Sn2HfZrO6 (R3m)

Sn2HfZrO6 was modelled from Pb2HfZrO6 (R3m; itself made from Pb2ZrTiO6 by substitution) by replacing Pb by Sn.

PBEsol: plane-wave DFT (Quantum ESPRESSO), gave the structure
G0W0@PBE: many-body GW (VASP), at the PBEsol geometry
SevenNet-0: machine-learned potential, relaxed for itself

Computing times, on virtual CPUs of a shared server
Method | k-points | One run
PBEsol (Quantum ESPRESSO) | 5×5×5 | 2.3 min on 4 CPUs
TASK (GPAW) | 5×5×5 | not given
G0W0@PBE (VASP) | 2×2×2 | not given
SevenNet-0 | n/a | under 1 s on 1 CPU
One run is the wall time to compute the 10-atom cell from scratch, at fixed geometry with those k-points, plus any analysis of its bands, orbitals and charges, which differs between methods.

The G0W0@PBE gap is rough, as its k-mesh is coarse.

data_Sn2HfZrO6
_symmetry_space_group_name_H-M 'R3m'
_symmetry_Int_Tables_number 160
_cell_length_a 5.848
_cell_length_b 5.848
_cell_length_c 14.424
_cell_angle_alpha 90
_cell_angle_beta 90
_cell_angle_gamma 120
loop_
_atom_site_label
_atom_site_fract_x
_atom_site_fract_y
_atom_site_fract_z
O1 0.1552 0.3104 0.0925
O2 0.0261 0.5131 0.2584
Zr1 0 0 0.9858
Hf1 0 0 0.4868
Sn1 0 0 0.2031
Sn2 0 0 0.7039

Hf has 6 O at 2.01 to 2.17 Å; Zr has 6 O at 2.02 to 2.20 Å; Sn has 3 O at 2.24 Å.

Property | Method and value
Band gap (eV) | PBEsol gives 2.63, G0W0@PBE gives 3.57
Formation energy (eV/atom) | PBEsol gives −2.556, SevenNet-0 gives −2.517
Volume per atom (Å³) | PBEsol gives 14.24, SevenNet-0 gives 14.95
Bulk modulus (GPa) | SevenNet-0 gives 94
Harmonic-mean electron mass (m_e) | PBEsol gives 0.387
Harmonic-mean hole mass (m_e) | PBEsol gives 0.85

In PBEsol the gap is direct; the valence edge is mainly O p and Sn s; the conduction edge is mainly Sn p and O s.

At 0 K, SevenNet-0 finds no imaginary vibration in a supercell of 80 atoms.